Relaxed structures: Sr2ScBiO6

Films of Sr2ScBiO6 with (11-20) faces were cut to different thicknesses. Each has the bulk's composition, and bare surfaces. The in-plane lattice was held at the bulk's, and all atoms relaxed.

Sr2ScBiO6 (R-3), relaxed in HSE06:
{"group": "R-3", "cell": {"a": 5.811, "c": 14.074}, "sites": [["Bi", "3a", 0, 0, 0], ["O", "18f", 0.0025, 0.5679, 0.7502], ["Sc", "3b", 0, 0, 0.5], ["Sr", "6c", 0, 0, 0.2494]]}

The (11-20) surface of Sr2ScBiO6 (R-3), 5.8 Å film, relaxed in HSE06:
20
Lattice="5.7677 0.0121 0 -0.1049 8.1871 0 0 0 18.4039" pbc="T T F"
O 1.223 4.064 6.642
O 4.516 8.026 6.867
Sr 5.627 2.003 7.23
Sr 0.07 6.186 7.569
O 3.139 2.05 7.661
Bi 2.672 4.02 8.004
Sc 3.036 8.173 8.038
O 2.601 6.109 8.174
O 4.678 4.143 8.456
O 1.088 0.301 8.609
O 1.744 3.798 9.794
O 3.817 8.156 9.948
O 0.125 6.178 10.23
Bi 0.159 0.08 10.4
Sc 5.459 4.126 10.366
O 5.46 2.062 10.743
Sr 2.656 6.101 10.835
Sr 2.972 2.109 11.174
O 3.978 4.273 11.537
O 1.609 0.036 11.762

The (11-20) surface of Sr2ScBiO6 (R-3), 5.8 Å film, relaxed in PBEsol:
20
Lattice="5.7568 0.0001 0 -0.1217 8.1833 0 0 0 18.4039" pbc="T T F"
O 1.17 4.089 6.62
O 4.536 8.011 6.897
Sr 5.637 1.996 7.241
O 3.144 2.026 7.538
Sr 0.062 6.178 7.62
Bi 2.658 4 7.97
Sc 3.022 8.169 8.023
O 2.594 6.117 8.179
O 4.687 4.093 8.471
O 1.112 0.338 8.633
O 1.705 3.753 9.771
O 3.765 8.182 9.933
O 0.102 6.158 10.225
Bi 0.159 0.092 10.434
Sc 5.431 4.106 10.381
Sr 2.634 6.097 10.784
O 5.431 2.066 10.866
Sr 2.937 2.096 11.163
O 3.916 4.264 11.507
O 1.647 0.002 11.784

The (11-20) surface of Sr2ScBiO6 (R-3), 5.8 Å film, relaxed in r2SCAN:
20
Lattice="5.779 0.0051 0 -0.115 8.2099 0 0 0 18.4039" pbc="T T F"
O 1.191 4.102 6.619
O 4.549 8.052 6.875
Sr 5.668 2.01 7.257
O 3.13 2.047 7.585
Sr 0.058 6.2 7.601
Bi 2.675 4.029 7.966
Sc 3.038 8.201 8.013
O 2.619 6.135 8.16
O 4.691 4.119 8.477
O 1.112 0.309 8.645
O 1.72 3.799 9.759
O 3.805 8.203 9.927
O 0.098 6.182 10.244
Bi 0.157 0.078 10.438
Sc 5.458 4.122 10.391
O 5.481 2.066 10.819
Sr 2.659 6.117 10.803
Sr 2.942 2.102 11.147
O 3.947 4.27 11.529
O 1.641 0.006 11.785

The (11-20) surface of Sr2ScBiO6 (R-3), 8.7 Å film, relaxed in HSE06:
30
Lattice="5.7677 0.0121 0 -0.1049 8.1871 0 0 0 21.3125" pbc="T T F"
O 1.12 4.076 6.676
O 4.672 8.082 6.814
Sr 5.722 1.992 7.559
O 3.052 2.057 7.609
Sr 0.031 6.201 7.752
Sc 3.059 8.185 7.779
Bi 2.706 4.067 7.868
O 2.646 6.149 7.954
O 4.595 4.124 8.696
O 1.158 0.248 8.935
O 1.718 3.882 9.632
O 3.903 8.194 9.587
O 0.12 6.124 10.424
Sr 2.759 6.231 10.621
Bi 0 0 10.656
Sr 2.904 1.968 10.692
Sc -0.052 4.094 10.656
O 5.542 2.075 10.888
O 1.76 0.005 11.726
O 3.945 4.317 11.681
O 4.505 7.951 12.378
O 1.068 4.075 12.617
O 3.017 2.05 13.358
Bi 2.956 4.133 13.444
Sc 2.604 0.014 13.533
Sr 5.632 1.999 13.56
O 2.611 6.143 13.704
Sr -0.06 6.207 13.753
O 0.991 0.117 14.499
O 4.542 4.123 14.636

The (11-20) surface of Sr2ScBiO6 (R-3), 8.7 Å film, relaxed in PBEsol:
30
Lattice="5.7568 0.0001 0 -0.1217 8.1833 0 0 0 21.3125" pbc="T T F"
O 1.067 4.077 6.681
O 4.668 8.06 6.844
O 3.082 2.043 7.544
Sr 5.701 1.989 7.588
Sr 0.021 6.19 7.779
Sc 3.034 8.179 7.772
Bi 2.694 4.054 7.854
O 2.62 6.154 7.971
O 4.599 4.103 8.725
O 1.183 0.278 8.924
O 3.972 0.014 9.587
O 1.703 3.846 9.638
O 0.133 6.11 10.391
Sr 2.738 6.218 10.608
Bi 0 0 10.656
Sr 2.897 1.965 10.705
Sc -0.061 4.092 10.656
O 5.502 2.073 10.921
O 3.932 4.337 11.674
O 1.663 8.17 11.726
O 4.453 7.905 12.389
O 1.036 4.081 12.588
O 3.015 2.029 13.341
Sc 2.601 0.005 13.541
Sr 5.614 1.993 13.533
Bi 2.942 4.13 13.458
Sr -0.066 6.195 13.725
O 2.553 6.14 13.768
O 0.967 0.123 14.468
O 4.568 4.107 14.632

The (11-20) surface of Sr2ScBiO6 (R-3), 8.7 Å film, relaxed in r2SCAN:
30
Lattice="5.779 0.0051 0 -0.115 8.2099 0 0 0 21.3125" pbc="T T F"
O 1.085 4.095 6.677
O 4.681 8.111 6.816
Sr 5.734 2.003 7.599
O 3.052 2.059 7.603
Bi 2.707 4.081 7.848
Sr 0.016 6.222 7.765
Sc 3.052 8.208 7.764
O 2.654 6.172 7.949
O 4.6 4.124 8.726
O 1.18 0.239 8.927
O 4.009 0.004 9.577
O 1.711 3.896 9.623
O 0.113 6.137 10.435
Sr 2.758 6.236 10.628
Bi 0 0 10.656
Sr 2.906 1.979 10.685
Sc -0.058 4.105 10.656
O 5.55 2.078 10.878
O 1.77 0.001 11.735
O 3.953 4.319 11.689
O 4.484 7.976 12.385
O 1.064 4.091 12.586
O 3.01 2.043 13.364
Sc 2.612 0.007 13.549
Sr 5.648 1.993 13.547
Bi 2.956 4.134 13.464
Sr -0.07 6.212 13.714
O 2.612 6.156 13.71
O 0.983 0.104 14.496
O 4.579 4.12 14.636

The (11-20) surface of Sr2ScBiO6 (R-3), 11.6 Å film, relaxed in HSE06:
40
Lattice="5.7677 0.0121 0 -0.1049 8.1871 0 0 0 24.2211" pbc="T T F"
O 1.116 4.085 6.642
O 4.695 8.084 6.872
Sr 5.733 2.008 7.568
O 3.059 2.057 7.581
Bi 2.696 4.065 7.843
Sr 0.038 6.186 7.757
Sc 3.074 8.19 7.827
O 2.638 6.153 7.962
O 4.567 4.126 8.698
O 1.192 0.281 8.975
O 1.68 3.868 9.58
O 3.998 0.008 9.653
O 0.09 6.143 10.417
Sc 5.677 4.111 10.649
Sr 2.732 6.173 10.647
Bi 0.022 0.01 10.666
Sr 2.87 1.994 10.732
O 5.526 2.069 10.893
O 3.949 4.341 11.802
O 1.631 8.156 11.849
O 1.095 4.131 12.372
O 4.545 7.957 12.419
O 3.073 2.043 13.328
Sr 5.729 2.118 13.489
Bi 2.809 4.09 13.555
Sr -0.005 6.114 13.574
Sc 2.817 8.188 13.572
O 2.636 6.143 13.804
O 1.152 0.232 14.641
O 4.601 4.104 14.568
O 1.639 3.819 15.246
O 3.927 8.173 15.523
O 0.089 6.134 16.259
Bi 0.135 0.035 16.378
Sc 5.42 4.109 16.394
Sr 2.688 6.1 16.464
O 5.54 2.055 16.64
Sr 2.866 2.104 16.653
O 3.799 4.215 17.349
O 1.715 0.015 17.579

The (11-20) surface of Sr2ScBiO6 (R-3), 11.6 Å film, relaxed in PBEsol:
40
Lattice="5.7568 0.0001 0 -0.1217 8.1833 0 0 0 24.2211" pbc="T T F"
O 1.061 4.081 6.643
O 4.689 8.066 6.905
O 3.086 2.042 7.532
Sr 5.71 2.007 7.602
Bi 2.681 4.053 7.83
Sr 0.028 6.175 7.777
Sc 3.047 8.182 7.823
O 2.604 6.16 7.978
O 4.573 4.113 8.719
O 1.219 0.317 8.965
O 1.667 3.837 9.592
O 3.959 0.006 9.657
O 0.101 6.129 10.374
Sc 5.65 4.1 10.644
Sr 2.706 6.162 10.637
Bi 0.024 0.01 10.664
Sr 2.863 1.984 10.737
O 5.485 2.07 10.915
O 3.938 4.361 11.787
O 1.633 8.134 11.856
O 1.063 4.141 12.365
O 4.515 7.914 12.434
O 3.089 2.022 13.306
Sr 5.712 2.107 13.484
Bi 2.794 4.082 13.557
Sr -0.011 6.113 13.584
Sc 2.802 8.175 13.577
O 2.595 6.146 13.847
O 1.151 0.255 14.629
O 4.616 4.085 14.564
O 1.599 3.775 15.256
O 3.88 8.162 15.502
O 0.092 6.115 16.243
Bi 0.137 0.039 16.391
Sc 5.406 4.093 16.398
Sr 2.668 6.1 16.444
Sr 2.864 2.084 16.619
O 5.488 2.05 16.689
O 3.763 4.209 17.316
O 1.756 0.011 17.578

The (11-20) surface of Sr2ScBiO6 (R-3), 11.6 Å film, relaxed in r2SCAN:
40
Lattice="5.779 0.0051 0 -0.115 8.2099 0 0 0 24.2211" pbc="T T F"
O 1.08 4.105 6.632
O 4.703 8.114 6.871
Sr 5.747 2.02 7.6
O 3.05 2.058 7.567
Sc 3.181 0.005 7.809
Bi 2.695 4.08 7.815
Sr 0.024 6.206 7.764
O 2.635 6.179 7.954
O 4.573 4.132 8.714
O 1.213 0.279 8.966
O 3.996 0.009 9.643
O 1.67 3.881 9.565
O 0.081 6.155 10.409
Sc 5.68 4.117 10.644
Sr 2.73 6.185 10.641
Bi 0.023 0.01 10.664
Sr 2.87 2.004 10.722
O 5.537 2.074 10.887
O 3.954 4.347 11.793
O 1.632 8.173 11.856
O 1.085 4.145 12.365
O 4.542 7.976 12.428
O 3.074 2.038 13.334
Sr 5.741 2.108 13.499
Bi 2.808 4.098 13.557
Sr -0.013 6.132 13.58
Sc 2.816 8.205 13.578
O 2.636 6.162 13.812
O 4.615 4.103 14.578
O 1.162 0.227 14.656
O 1.619 3.829 15.255
O 3.923 8.191 15.507
O 0.082 6.138 16.267
Bi 0.137 0.027 16.406
Sc 5.43 4.108 16.412
Sr 2.693 6.111 16.457
Sr 2.864 2.092 16.621
O 5.561 2.055 16.654
O 3.793 4.209 17.35
O 1.752 0.003 17.589
